Computed properties of Rb2ZnSe2 (Ibam)

Rb2ZnSe2 was built from K2ZnTe2 (Ibam) by replacing Te by Se, then replacing K by Rb.

The geometry is from HSE06 (420 eV cutoff) under symmetry constraints. Values from r2SCAN, the hybrid r2SCAN0+SOC and the machine-learned potential MACE-MPA-0+D3(BJ) follow a separate relaxation.

Computing times, on virtual CPUs of a shared AMD EPYC server
Method | k-points | One run
HSE06 | 3×3×3 | 42 s on 2 CPUs
r2SCAN | 5×5×5 | 74 s on 1 CPU
r2SCAN+D3(BJ) | 5×5×5 | 58 s on 2 CPUs
r2SCAN0+SOC | 3×3×3 | 2.2 min on 12 CPUs
MACE-MPA-0+D3(BJ) | n/a | under 1 s on 1 CPU
One run is the wall time to compute the 10-atom cell from scratch, at fixed geometry with those k-points, plus any analysis of its bands, orbitals and charges, which differs between methods. Semilocal runs correct the energies, forces and stresses of HSE06 and r2SCAN0+SOC for a coarse k-mesh, and a single run's time leaves them out.

r2SCAN0 is a global hybrid on r2SCAN. r2SCAN0 typically makes a semiconductor's gap 0.7 eV too wide. The HSE06 k-mesh is coarse, which can put its gap about 0.05 eV off.

{"space_group": "Ibam (No. 72)", "abc_angstrom": [7.225, 13.754, 6.604], "angles": [90, 90, 90], "sites": [["Rb", "8j", 0.3276, 0.1447, 0], ["Zn", "4a", 0, 0, 0.25], ["Se", "8j", 0.3183, 0.4002, 0]]}

At 0 K, HSE06 finds no imaginary vibration at the zone centre.

Property | Method and value
Band gap (eV) | HSE06 gives 3.03, r2SCAN gives 2.65, r2SCAN0+SOC gives 3.97
Formation energy (eV/atom) | HSE06 gives −1.161, r2SCAN gives −1.228, MACE-MPA-0+D3(BJ) gives −1.059
Volume per atom (Å³) | HSE06 gives 32.81, r2SCAN gives 32.36, r2SCAN0+SOC gives 32.13, MACE-MPA-0+D3(BJ) gives 31.31
Bulk modulus (GPa) | MACE-MPA-0+D3(BJ) gives 23
Harmonic-mean electron mass (m_e) | r2SCAN gives 0.252
Shear modulus (GPa) | MACE-MPA-0+D3(BJ) gives 7
Debye temperature from elasticity (K) | MACE-MPA-0+D3(BJ) gives 138

In HSE06 the gap is nearly direct.